Relaxed structures from a DFT study of InP (F-43m) with Ge on 6.25% of the In sites (1.2×10²¹ cm⁻³); periodic array of neutral dopants, at the undoped r2SCAN+rVV10 lattice

They can include metastable forms, forms that only their symmetry keeps from distorting, and reference structures, such as a clean host or a free molecule. Many lattices were held, and may come from another functional.

A doped cell (GeIn15P16), relaxed in r2SCAN on the undoped crystal's lattice:
{"group": "I-43m", "cell": {"a": 11.771}, "sites": [["Ge", "2a", 0, 0, 0], ["In", "6b", 0, 0, 0.5], ["In", "24g", 0.0009, 0.2487, 0.7513], ["P", "8c", 0.1201, 0.1201, 0.1201], ["P", "24g", 0.1246, 0.3742, 0.3742]]}
